Relaxed structures: Cu2ZnSnS4

In Cu2ZnSnS4, one Zn atom in 4 was replaced by Ag or Bi. All runs used one cell of 32 atoms, in which the atoms and the lattice relaxed.

Ag substituting for Zn in Cu2ZnSnS4 (I-4), 1 in 4, relaxed in r2SCAN:
{"group": "I-4", "cell": {"a": 7.656, "c": 21.872}, "sites": [["Ag", "2a", 0, 0, 0], ["Cu", "4e", 0, 0, 0.2465], ["Cu", "4f", 0, 0.5, 0.5009], ["Cu", "8g", 0.246, 0.2466, 0.6269], ["S", "8g", 0.0098, 0.7467, 0.4394], ["S", "8g", 0.01, 0.2492, 0.1884], ["S", "8g", 0.0107, 0.242, 0.6923], ["S", "8g", 0.0152, 0.7337, 0.9351], ["Sn", "8g", 0.2455, 0.748, 0.6253], ["Zn", "2b", 0, 0, 0.5], ["Zn", "2c", 0, 0.5, 0.25], ["Zn", "2d", 0, 0.5, 0.75]]}

Ag substituting for Zn in Cu2ZnSnS4 (I-4), 1 in 4, relaxed in PBEsol:
{"group": "I-4", "cell": {"a": 7.597, "c": 21.706}, "sites": [["Ag", "2a", 0, 0, 0], ["Cu", "4e", 0, 0, 0.2466], ["Cu", "4f", 0, 0.5, 0.5005], ["Cu", "8g", 0.2455, 0.2459, 0.6267], ["S", "8g", 0.0126, 0.7455, 0.4399], ["S", "8g", 0.0133, 0.2411, 0.6925], ["S", "8g", 0.0133, 0.2479, 0.1887], ["S", "8g", 0.0185, 0.7342, 0.9362], ["Sn", "8g", 0.246, 0.7474, 0.6251], ["Zn", "2b", 0, 0, 0.5], ["Zn", "2c", 0, 0.5, 0.25], ["Zn", "2d", 0, 0.5, 0.75]]}

Bi substituting for Zn in Cu2ZnSnS4 (I-4), 1 in 4, relaxed in r2SCAN:
{"group": "I-4", "cell": {"a": 7.75, "c": 22.048}, "sites": [["Bi", "2a", 0, 0, 0], ["Cu", "4e", 0, 0, 0.245], ["Cu", "4f", 0, 0.5, 0.0019], ["Cu", "8g", 0.2412, 0.752, 0.372], ["S", "8g", 0.012, 0.2508, 0.1891], ["S", "8g", 0.0128, 0.7172, 0.9295], ["S", "8g", 0.0143, 0.7481, 0.4401], ["S", "8g", 0.018, 0.2409, 0.6943], ["Sn", "8g", 0.2389, 0.2413, 0.3705], ["Zn", "2b", 0, 0, 0.5], ["Zn", "2c", 0, 0.5, 0.25], ["Zn", "2d", 0, 0.5, 0.75]]}

Bi substituting for Zn in Cu2ZnSnS4 (I-4), 1 in 4, relaxed in PBEsol:
{"group": "I-4", "cell": {"a": 7.693, "c": 21.873}, "sites": [["Bi", "2a", 0, 0, 0], ["Cu", "4e", 0, 0, 0.2452], ["Cu", "4f", 0, 0.5, 0.0024], ["Cu", "8g", 0.2405, 0.7525, 0.3721], ["S", "8g", 0.0154, 0.2494, 0.1895], ["S", "8g", 0.0162, 0.7145, 0.9299], ["S", "8g", 0.0168, 0.7472, 0.4404], ["S", "8g", 0.0201, 0.24, 0.6946], ["Sn", "8g", 0.2396, 0.2421, 0.3706], ["Zn", "2b", 0, 0, 0.5], ["Zn", "2c", 0, 0.5, 0.25], ["Zn", "2d", 0, 0.5, 0.75]]}
